Relaxed structures: SnGe3

Films of SnGe3 with (11-20) faces were cut to different thicknesses. Hydrogen caps every broken bond. Indices refer to the conventional cell of the ordered crystal (R3m). On the cubic axes of the simpler crystal in which Ge and Sn aren't told apart, (11-20) is of the type {110}. The in-plane lattice was held at the bulk's, and all atoms relaxed.

The (11-20) surface of SnGe3 (R3m), 4.2 Å film, hydrogen-capped, relaxed in r2SCAN (VASP):
16
Lattice="7.2494 -0.0031 0 -2.4075 6.8283 0 0 0 17.8984" pbc="T T F"
H -1.961 6.632 6.471
H -0.611 2.768 6.678
H 2.918 2.951 6.729
H 2.015 6.48 6.731
Ge 5.947 3.367 7.914
Sn -1.198 5.983 7.871
Ge 3.67 0.072 8.007
Ge 3.663 2.523 8.008
Ge 2.466 3.486 9.891
Ge 2.459 5.937 9.891
Sn 0.006 2.569 10.028
Ge 4.744 6.781 9.984
H 3.218 3.066 11.168
H -1.815 6.182 11.22
H 1.714 6.365 11.169
H -0.757 3.218 11.427

The (11-20) surface of SnGe3 (R3m), 6.3 Å film, hydrogen-capped, relaxed in r2SCAN (VASP):
20
Lattice="7.2494 -0.0031 0 -2.4075 6.8283 0 0 0 19.9836" pbc="T T F"
H -1.924 6.672 6.452
H -0.66 2.755 6.618
H 2.869 2.932 6.779
H 2.058 6.488 6.781
Sn -1.186 5.983 7.849
Ge 5.936 3.369 7.869
Ge 3.651 2.527 8.047
Ge 3.688 0.061 8.051
Sn -0.008 2.563 9.992
Ge 2.486 3.461 9.992
Ge 2.457 5.958 9.992
Ge 4.776 6.768 9.992
Ge 3.688 0.061 11.932
Ge 3.651 2.527 11.937
Ge 5.936 3.369 12.115
Sn -1.186 5.983 12.134
H 2.869 2.932 13.204
H 2.058 6.488 13.203
H -0.66 2.755 13.365
H -1.924 6.672 13.531

The (11-20) surface of SnGe3 (R3m), 6.3 Å film, hydrogen-capped, relaxed in LDA (SIESTA):
20
Lattice="7.2274 -0.0018 0 -2.399 6.8042 0 0 0 19.9836" pbc="T T F"
H -1.941 6.665 6.469
H -0.632 2.72 6.619
H 2.843 2.937 6.767
H 2.072 6.457 6.77
Ge 5.924 3.358 7.88
Sn -1.18 5.96 7.863
Ge 3.673 0.063 8.055
Ge 3.638 2.522 8.052
Sn -0.009 2.555 9.992
Ge 2.473 3.45 9.992
Ge 2.446 5.94 9.992
Ge 4.767 6.746 9.992
Ge 3.673 0.063 11.929
Ge 3.638 2.522 11.931
Ge 5.924 3.358 12.103
Sn -1.18 5.96 12.12
H 2.843 2.937 13.217
H 2.072 6.457 13.214
H -0.632 2.72 13.364
H -1.941 6.665 13.515

The (11-20) surface of SnGe3 (R3m), 8.3 Å film, hydrogen-capped, relaxed in r2SCAN (VASP):
24
Lattice="7.2494 -0.0031 0 -2.4075 6.8283 0 0 0 22.0687" pbc="T T F"
H -1.897 6.669 6.401
H -0.682 2.743 6.592
H 2.848 2.936 6.822
H 2.077 6.492 6.823
Ge 5.939 3.369 7.849
Sn -1.192 5.983 7.816
Ge 3.678 0.063 8.078
Ge 3.655 2.53 8.075
Sn 0.001 2.562 9.97
Ge 2.5 3.458 10.035
Ge 2.442 5.969 10.031
Ge 4.765 6.773 9.955
Ge 3.704 0.044 12.033
Ge 3.646 2.555 12.038
Ge 5.968 3.359 12.114
Sn -1.202 5.977 12.098
Ge 2.474 3.477 13.991
Ge 2.451 5.944 13.994
Ge 4.735 6.784 14.219
Sn 0.012 2.568 14.253
H 3.281 3.078 15.246
H 1.644 6.35 15.247
H -1.886 6.157 15.477
H -0.693 3.255 15.668

The (11-20) surface of SnGe3 (R3m), 8.3 Å film, hydrogen-capped, relaxed in LDA (SIESTA):
24
Lattice="7.2274 -0.0018 0 -2.399 6.8042 0 0 0 22.0687" pbc="T T F"
H -1.915 6.667 6.429
H -0.654 2.711 6.595
H 2.822 2.938 6.816
H 2.088 6.46 6.815
Sn -1.186 5.96 7.84
Ge 5.927 3.358 7.864
Ge 3.663 0.062 8.087
Ge 3.643 2.523 8.086
Sn 0.003 2.555 9.973
Ge 2.489 3.446 10.041
Ge 2.434 5.947 10.035
Ge 4.755 6.752 9.964
Ge 3.688 0.044 12.028
Ge 3.633 2.545 12.034
Ge 5.955 3.35 12.104
Sn -1.197 5.957 12.096
Ge 2.464 3.464 13.981
Ge 2.444 5.925 13.982
Sn 0.014 2.558 14.229
Ge 4.727 6.76 14.205
H 3.288 3.058 15.253
H 1.623 6.341 15.253
H -1.853 6.113 15.474
H -0.716 3.265 15.64
